AgInSTe (P1)

This crystal was built from AgInSTe (I212121; itself made from AgInTe2 by substitution) by rearranging the S and Te atoms into a pattern of space group P1.

VASP relaxed the cell in PBE, with PBE PAW potentials (S, Ag, In_d, Te), a 450 eV cutoff, Gaussian smearing of 0.02 eV. A copy was also relaxed with the machine-learned potential MACE-MPA-0+D3(BJ).

Computing times, on virtual CPUs of a shared server
Method | k-points | One run
PBE (VASP) | 4×4×3 | 3.1 min on 6 CPUs
MACE-MPA-0+D3(BJ) | n/a | under 1 s on 1 CPU
One run is the wall time to compute the 16-atom cell from scratch, at fixed geometry with those k-points, plus any analysis of its bands, orbitals and charges, which differs between methods.

Spin-orbit coupling is left out of the properties listed below, though the crystal holds Te. The formation energy's elemental references include the S8 molecule.

The crystal is triclinic, P1 (No. 1), with a = 7.536 Å, b = 7.544 Å, c = 8.842 Å, α = 89.0°, β = 89.8°, γ = 71.8°. Its sites are S (0.376, 0.116, 0.859), (0.892, 0.616, 0.378), (0.866, 0.638, 0.882), (0.870, 0.136, 0.630); Te (0.379, 0.116, 0.376), (0.872, 0.133, 0.118), (0.362, 0.631, 0.628), (0.382, 0.613, 0.132); Ag (0.009, 0.271, 0.857), (0.541, 0.728, 0.382), (0.484, 0.230, 0.096), (0.966, 0.772, 0.631); In (0.511, 0.763, 0.878), (0.985, 0.259, 0.391), (0.988, 0.737, 0.127), (0.516, 0.242, 0.637).

Property | PBE | MACE-MPA-0+D3(BJ)
Band gap (eV) | 0.04 | n/a
Formation energy (eV/atom) | −0.332 | −0.314
Volume per atom (Å³) | 29.85 | 28.65
Bulk modulus (GPa) | n/a | 44

The PBE gap is so narrow that the bands may be crossed or inverted. The hybrid PBE0@PBE in the program GPAW has no result, as it needs a gap in the underlying bands, and they have none.

At 0 K, MACE-MPA-0+D3(BJ) finds no imaginary vibration at the zone centre. In PBE another ordering, of space group Cc, lies 10 meV/atom lower.